Relaxed structures: Nb3Te4

In Nb3Te4, one Nb atom in 12 was replaced by V or Mo. All runs used one cell of 28 atoms, in which the atoms and the lattice relaxed.

Nb3Te4 (P63/m), relaxed in PBEsol:
{"group": "P6_3/m", "cell": {"a": 10.666, "c": 3.591}, "sites": [["Nb", "6h", 0.1031, 0.4889, 0.75], ["Te", "2c", "1/3", "2/3", 0.25], ["Te", "6h", 0.0674, 0.7288, 0.75]]}

Nb3Te4 (P63/m), relaxed in HSE06:
{"group": "P6_3/m", "cell": {"a": 10.707, "c": 3.639}, "sites": [["Nb", "6h", 0.101, 0.613, 0.25], ["Te", "2d", "1/3", "2/3", 0.75], ["Te", "6h", 0.0648, 0.3381, 0.25]]}

Nb3Te4 (P63/m), relaxed in HISS:
{"group": "P6_3/m", "cell": {"a": 10.683, "c": 3.653}, "sites": [["Nb", "6h", 0.1002, 0.6125, 0.25], ["Te", "2d", "1/3", "2/3", 0.75], ["Te", "6h", 0.0632, 0.3374, 0.25]]}

V substituting for Nb in Nb3Te4 (P63/m), 1 in 12, relaxed in r2SCAN:
28
Lattice="0 0 7.3035 10.7829 -0.0281 0 5.3671 9.3231 0" pbc="T T T"
Te 5.409 3.129 0.949
Te 11.901 3.125 0.91
Nb 9.22 4.539 0.95
Nb 12.984 5.687 0.904
Nb 10.082 8.359 0.93
Te 12.843 8.706 0.907
Te 7.526 6.72 0.955
Te 3.28 0.598 2.739
Nb 6.044 0.926 2.739
Te 8.553 2.546 2.739
Nb 3.171 3.609 2.739
V 7.008 4.749 2.739
Te 4.263 6.161 2.739
Te 10.777 6.199 2.739
Te 5.409 3.129 4.529
Nb 9.22 4.539 4.528
Te 7.526 6.72 4.523
Nb 10.082 8.359 4.548
Te 11.901 3.125 4.567
Nb 12.984 5.687 4.574
Te 12.843 8.706 4.57
Te 3.293 0.584 6.391
Nb 6.051 0.953 6.391
Te 8.603 2.546 6.391
Nb 3.193 3.609 6.391
Nb 6.912 4.75 6.391
Te 4.262 6.178 6.391
Te 10.755 6.191 6.391

V substituting for Nb in Nb3Te4 (P63/m), 1 in 12, relaxed in PBEsol:
28
Lattice="0 0 7.1634 10.6231 -0.0231 0 5.2915 9.2041 0" pbc="T T T"
Te 5.334 3.091 0.938
Te 11.694 3.091 0.892
Nb 9.106 4.489 0.929
Nb 12.79 5.633 0.903
Te 7.425 6.665 0.938
Nb 9.925 8.236 0.916
Te 12.677 8.572 0.893
Te 3.206 0.615 2.686
Nb 5.959 0.927 2.686
Te 8.403 2.504 2.686
Nb 3.134 3.545 2.686
V 6.864 4.693 2.686
Te 4.262 6.07 2.686
Te 10.62 6.123 2.686
Te 5.334 3.091 4.435
Nb 9.106 4.489 4.444
Te 7.425 6.665 4.435
Te 11.694 3.091 4.481
Nb 12.79 5.633 4.47
Nb 9.925 8.236 4.457
Te 12.677 8.572 4.48
Te 3.23 0.605 6.268
Nb 5.975 0.96 6.268
Te 8.467 2.491 6.268
Nb 3.162 3.543 6.268
Nb 6.792 4.69 6.268
Te 4.229 6.096 6.268
Te 10.603 6.118 6.268

V substituting for Nb in Nb3Te4 (P63/m), 1 in 12, relaxed in HSE06:
28
Lattice="0 0 7.2652 10.6754 -0.0248 0 5.3162 9.2362 0" pbc="T T T"
Te 5.356 3.096 0.942
Te 11.782 3.092 0.901
Nb 9.131 4.496 0.911
Nb 12.865 5.64 0.906
Te 7.45 6.667 0.943
Nb 9.977 8.283 0.921
Te 12.726 8.627 0.904
Te 3.244 0.59 2.724
Nb 5.994 0.913 2.724
Te 8.475 2.539 2.724
Nb 3.131 3.571 2.724
V 6.929 4.73 2.724
Te 4.23 6.105 2.724
Te 10.664 6.138 2.724
Te 5.356 3.096 4.507
Te 11.782 3.092 4.548
Nb 9.131 4.496 4.538
Nb 12.865 5.64 4.543
Te 7.45 6.667 4.506
Nb 9.977 8.283 4.528
Te 12.726 8.627 4.545
Te 3.25 0.578 6.357
Nb 5.995 0.939 6.357
Te 8.518 2.505 6.357
Nb 3.158 3.571 6.357
Nb 6.842 4.71 6.357
Te 4.221 6.128 6.357
Te 10.661 6.142 6.357

Mo substituting for Nb in Nb3Te4 (P63/m), 1 in 12, relaxed in r2SCAN:
28
Lattice="0 0 7.314 10.7747 -0.0177 0 5.3719 9.358 0" pbc="T T T"
Te 11.889 3.149 0.914
Nb 12.988 5.705 0.927
Te 7.521 6.767 0.933
Nb 10.101 8.414 0.945
Te 12.865 8.737 0.913
Te 5.4 3.122 0.958
Nb 9.199 4.568 0.977
Te 3.272 0.603 2.743
Nb 6.042 0.912 2.743
Te 8.561 2.553 2.743
Nb 3.159 3.629 2.743
Mo 6.979 4.78 2.743
Te 4.286 6.181 2.743
Te 10.77 6.242 2.743
Te 5.4 3.122 4.528
Nb 9.199 4.568 4.509
Nb 10.101 8.414 4.54
Te 11.889 3.149 4.571
Nb 12.988 5.705 4.559
Te 7.521 6.767 4.552
Te 12.865 8.737 4.572
Te 3.307 0.589 6.4
Nb 6.071 0.933 6.4
Te 8.601 2.595 6.4
Nb 3.18 3.628 6.4
Nb 6.898 4.788 6.4
Te 4.25 6.189 6.4
Te 10.753 6.218 6.4

Mo substituting for Nb in Nb3Te4 (P63/m), 1 in 12, relaxed in PBEsol:
28
Lattice="0 0 7.1826 10.6176 -0.0223 0 5.2893 9.2223 0" pbc="T T T"
Te 5.321 3.077 0.946
Te 11.687 3.093 0.893
Nb 9.086 4.498 0.938
Nb 12.786 5.635 0.914
Te 7.42 6.698 0.913
Nb 9.935 8.271 0.934
Te 12.687 8.583 0.898
Te 3.199 0.618 2.693
Nb 5.96 0.908 2.693
Te 8.426 2.495 2.693
Nb 3.117 3.559 2.693
Mo 6.857 4.717 2.693
Te 4.254 6.097 2.693
Te 10.608 6.142 2.693
Te 5.321 3.077 4.441
Nb 9.086 4.498 4.449
Te 11.687 3.093 4.494
Nb 12.786 5.635 4.473
Te 7.42 6.698 4.474
Nb 9.935 8.271 4.453
Te 12.687 8.583 4.489
Te 3.242 0.602 6.285
Nb 5.99 0.938 6.285
Te 8.461 2.513 6.285
Nb 3.15 3.555 6.285
Nb 6.779 4.712 6.285
Te 4.211 6.104 6.285
Te 10.599 6.131 6.285

Mo substituting for Nb in Nb3Te4 (P63/m), 1 in 12, relaxed in HSE06:
28
Lattice="0 0 7.2677 10.6838 -0.0006 0 5.3412 9.2656 0" pbc="T T T"
Te 11.787 3.135 0.907
Nb 12.899 5.672 0.911
Te 7.468 6.716 0.927
Nb 10.023 8.332 0.927
Te 12.773 8.665 0.906
Te 5.359 3.099 0.958
Nb 9.124 4.527 0.974
Te 3.246 0.596 2.725
Nb 5.998 0.915 2.725
Te 8.492 2.526 2.725
Nb 3.123 3.587 2.725
Mo 6.928 4.744 2.725
Te 4.265 6.119 2.725
Te 10.69 6.193 2.725
Te 5.359 3.099 4.493
Te 11.787 3.135 4.544
Nb 9.124 4.527 4.477
Nb 12.899 5.672 4.539
Te 7.468 6.716 4.524
Nb 10.023 8.332 4.523
Te 12.773 8.665 4.545
Te 3.273 0.592 6.359
Nb 6.024 0.941 6.359
Te 8.535 2.571 6.359
Nb 3.153 3.589 6.359
Nb 6.847 4.751 6.359
Te 4.236 6.132 6.359
Te 10.673 6.163 6.359

Mo substituting for Nb in Nb3Te4 (P63/m), 1 in 12, relaxed in HISS:
28
Lattice="0 0 7.2861 10.6611 0.0033 0 5.3333 9.252 0" pbc="T T T"
Te 11.769 3.132 0.912
Nb 12.882 5.66 0.91
Te 7.448 6.701 0.931
Nb 10.007 8.326 0.921
Te 12.748 8.669 0.906
Te 5.348 3.093 0.958
Nb 9.098 4.524 0.991
Te 3.244 0.579 2.732
Nb 5.985 0.911 2.732
Te 8.484 2.522 2.732
Nb 3.112 3.587 2.732
Mo 6.923 4.734 2.732
Te 4.248 6.111 2.732
Te 10.675 6.194 2.732
Te 5.348 3.093 4.507
Nb 9.098 4.524 4.474
Te 7.448 6.701 4.534
Nb 10.007 8.326 4.543
Te 11.769 3.132 4.552
Nb 12.882 5.66 4.555
Te 12.748 8.669 4.559
Te 3.261 0.581 6.375
Nb 6.006 0.937 6.375
Te 8.525 2.585 6.375
Nb 3.137 3.591 6.375
Nb 6.842 4.753 6.375
Te 4.225 6.126 6.375
Te 10.652 6.153 6.375
